Relaxed structures: Pd3AgCu2Sn2

In Pd3AgCu2Sn2, a fraction x of the Pd atoms was replaced by Au. Every composition used one cell of 8 atoms with 3 of these sites, and the atoms and the lattice relaxed.

Pd3AgCu2Sn2 (Pm), relaxed in TPSS (VASP):
{"group": "Pm", "cell": {"a": 4.921, "b": 4.524, "c": 5.667, "beta": 90.06}, "sites": [["Ag", "1a", 0.8333, 0, 0.7436], ["Cu", "1b", 0.1482, 0.5, 0.2595], ["Cu", "1b", 0.6851, 0.5, 0.9954], ["Pd", "1a", 0.328, 0, 0.4945], ["Pd", "1a", 0.834, 0, 0.2362], ["Pd", "1b", 0.1795, 0.5, 0.7726], ["Sn", "1a", 0.3331, 0, 0.012], ["Sn", "1b", 0.6587, 0.5, 0.4862]]}

Pd3AgCu2Sn2 (Pm), relaxed in WC (SIESTA):
{"group": "Pm", "cell": {"a": 4.943, "b": 4.498, "c": 5.641, "beta": 90.35}, "sites": [["Ag", "1a", 0.8371, 0, 0.742], ["Cu", "1b", 0.1394, 0.5, 0.2624], ["Cu", "1b", 0.6941, 0.5, 0.9912], ["Pd", "1a", 0.3259, 0, 0.4948], ["Pd", "1a", 0.8344, 0, 0.2359], ["Pd", "1b", 0.1815, 0.5, 0.7755], ["Sn", "1a", 0.3361, 0, 0.0139], ["Sn", "1b", 0.6516, 0.5, 0.4842]]}

Pd2AuAgCu2Sn2 (Pm), relaxed in TPSS (VASP):
{"group": "Pm", "cell": {"a": 5.043, "b": 4.555, "c": 5.676, "beta": 90.59}, "sites": [["Ag", "1a", 0.8402, 0, 0.7441], ["Au", "1a", 0.8449, 0, 0.2404], ["Cu", "1b", 0.1469, 0.5, 0.257], ["Cu", "1b", 0.6788, 0.5, 0.9992], ["Pd", "1a", 0.3328, 0, 0.4891], ["Pd", "1b", 0.1716, 0.5, 0.7699], ["Sn", "1a", 0.3395, 0, 0.9998], ["Sn", "1b", 0.6454, 0.5, 0.5005]]}

Pd2AuAgCu2Sn2 (Pm), relaxed in WC (SIESTA):
{"group": "Pm", "cell": {"a": 5.068, "b": 4.529, "c": 5.655, "beta": 91.03}, "sites": [["Ag", "1a", 0.8437, 0, 0.7418], ["Au", "1a", 0.8448, 0, 0.2391], ["Cu", "1b", 0.1376, 0.5, 0.2608], ["Cu", "1b", 0.6916, 0.5, 0.9951], ["Pd", "1a", 0.3274, 0, 0.4899], ["Pd", "1b", 0.1747, 0.5, 0.7733], ["Sn", "1a", 0.3427, 0, 0.0015], ["Sn", "1b", 0.6374, 0.5, 0.4985]]}

PdAu2AgCu2Sn2 (Pm), relaxed in WC (SIESTA):
{"group": "Pm", "cell": {"a": 5.214, "b": 4.542, "c": 5.672, "beta": 92.98}, "sites": [["Ag", "1a", 0.8328, 0, 0.7392], ["Au", "1a", 0.8566, 0, 0.2371], ["Au", "1b", 0.1662, 0.5, 0.7716], ["Cu", "1b", 0.1309, 0.5, 0.2666], ["Cu", "1b", 0.7041, 0.5, 0.987], ["Pd", "1a", 0.3219, 0, 0.5012], ["Sn", "1a", 0.3554, 0, 0.0176], ["Sn", "1b", 0.6321, 0.5, 0.4797]]}

Au3AgCu2Sn2 (Pm), relaxed in PBE (GPAW):
{"group": "Pm", "cell": {"a": 5.348, "b": 4.609, "c": 5.939, "beta": 94.52}, "sites": [["Ag", "1a", 0.8255, 0, 0.7346], ["Au", "1a", 0.3054, 0, 0.5072], ["Au", "1a", 0.8533, 0, 0.2222], ["Au", "1b", 0.1707, 0.5, 0.7909], ["Cu", "1b", 0.1344, 0.5, 0.2664], ["Cu", "1b", 0.7061, 0.5, 0.9835], ["Sn", "1a", 0.3578, 0, 0.0199], ["Sn", "1b", 0.647, 0.5, 0.4753]]}

Au3AgCu2Sn2 (Pm), relaxed in TPSS (VASP):
{"group": "Pm", "cell": {"a": 5.199, "b": 4.59, "c": 5.857, "beta": 93.21}, "sites": [["Ag", "1a", 0.8243, 0, 0.7414], ["Au", "1a", 0.3099, 0, 0.5066], ["Au", "1a", 0.8549, 0, 0.2278], ["Au", "1b", 0.1644, 0.5, 0.7814], ["Cu", "1b", 0.1431, 0.5, 0.2573], ["Cu", "1b", 0.6938, 0.5, 0.9904], ["Sn", "1a", 0.3551, 0, 0.0168], ["Sn", "1b", 0.6545, 0.5, 0.4782]]}

Au3AgCu2Sn2 (Pm), relaxed in WC (SIESTA):
{"group": "Pm", "cell": {"a": 5.238, "b": 4.569, "c": 5.831, "beta": 93.7}, "sites": [["Ag", "1a", 0.8248, 0, 0.7379], ["Au", "1a", 0.3065, 0, 0.5082], ["Au", "1a", 0.8581, 0, 0.2248], ["Au", "1b", 0.1617, 0.5, 0.784], ["Cu", "1b", 0.1372, 0.5, 0.2621], ["Cu", "1b", 0.7032, 0.5, 0.9885], ["Sn", "1a", 0.3597, 0, 0.018], ["Sn", "1b", 0.649, 0.5, 0.4764]]}
